Relaxed structures: HfZr3O8

Biaxial strain was applied to HfZr3O8 in the (100) plane. Positive strain is tensile. Indices refer to the conventional cell of the ordered crystal (Pmm2). On the tetragonal axes of the simpler crystal in which Zr and Hf aren't told apart, (100) is of the type {100}. The atoms and the rest of the lattice relaxed, so that the only stress is the imposed one.

HfZr3O8 (Pmm2), -2% biaxial strain in the (100) plane, relaxed in PBEsol (VASP):
{"group": "Pmm2", "cell": {"a": 3.637, "b": 7.012, "c": 5.061}, "sites": [["Hf", "1c", 0.5, 0, 0.4967], ["O", "1a", 0, 0, 0.2952], ["O", "1a", 0, 0, 0.7856], ["O", "1b", 0, 0.5, 0.2917], ["O", "1b", 0, 0.5, 0.7875], ["O", "2h", 0.5, 0.2472, 0.2088], ["O", "2h", 0.5, 0.2484, 0.7115], ["Zr", "1d", 0.5, 0.5, 0.4992], ["Zr", "2g", 0, 0.2491, 0.0018]]}

HfZr3O8 (Pmm2), -1% biaxial strain in the (100) plane, relaxed in PBEsol (VASP):
{"group": "Pmm2", "cell": {"a": 3.607, "b": 7.084, "c": 5.112}, "sites": [["Hf", "1c", 0.5, 0, 0.4976], ["O", "1a", 0, 0, 0.2978], ["O", "1a", 0, 0, 0.7908], ["O", "1b", 0, 0.5, 0.2944], ["O", "1b", 0, 0.5, 0.7928], ["O", "2h", 0.5, 0.2472, 0.2062], ["O", "2h", 0.5, 0.2484, 0.7062], ["Zr", "1d", 0.5, 0.5, 0.5], ["Zr", "2g", 0, 0.249, 0.001]]}

HfZr3O8 (Pmm2), +1% biaxial strain in the (100) plane, relaxed in PBEsol (VASP):
{"group": "Pmm2", "cell": {"a": 3.551, "b": 7.227, "c": 5.216}, "sites": [["Hf", "1c", 0.5, 0, 0.5004], ["O", "1a", 0, 0, 0.303], ["O", "1a", 0, 0, 0.7996], ["O", "1b", 0, 0.5, 0.2997], ["O", "1b", 0, 0.5, 0.8018], ["O", "2h", 0.5, 0.2474, 0.2008], ["O", "2h", 0.5, 0.2484, 0.697], ["Zr", "1d", 0.5, 0.5, 0.5023], ["Zr", "2g", 0, 0.249, 0.9988]]}

HfZr3O8 (Pmm2), +2% biaxial strain in the (100) plane, relaxed in PBEsol (VASP):
{"group": "Pmm2", "cell": {"a": 3.525, "b": 7.299, "c": 5.267}, "sites": [["Hf", "1c", 0.5, 0, 0.5024], ["O", "1a", 0, 0, 0.3062], ["O", "1a", 0, 0, 0.8036], ["O", "1b", 0, 0.5, 0.3028], ["O", "1b", 0, 0.5, 0.8058], ["O", "2h", 0.5, 0.2476, 0.1976], ["O", "2h", 0.5, 0.2483, 0.6929], ["Zr", "1d", 0.5, 0.5, 0.5038], ["Zr", "2g", 0, 0.249, 0.9972]]}

HfZr3O8 (Pmm2), +2% biaxial strain in the (100) plane, other dimensions held, relaxed in PBEsol (VASP):
{"group": "Pmm2", "cell": {"a": 3.579, "b": 7.299, "c": 5.267}, "sites": [["Hf", "1c", 0.5, 0, 0.5007], ["O", "1a", 0, 0, 0.3088], ["O", "1a", 0, 0, 0.805], ["O", "1b", 0, 0.5, 0.3059], ["O", "1b", 0, 0.5, 0.8075], ["O", "2h", 0.5, 0.2472, 0.1948], ["O", "2h", 0.5, 0.2483, 0.6915], ["Zr", "1d", 0.5, 0.5, 0.503], ["Zr", "2g", 0, 0.2489, 0.9983]]}
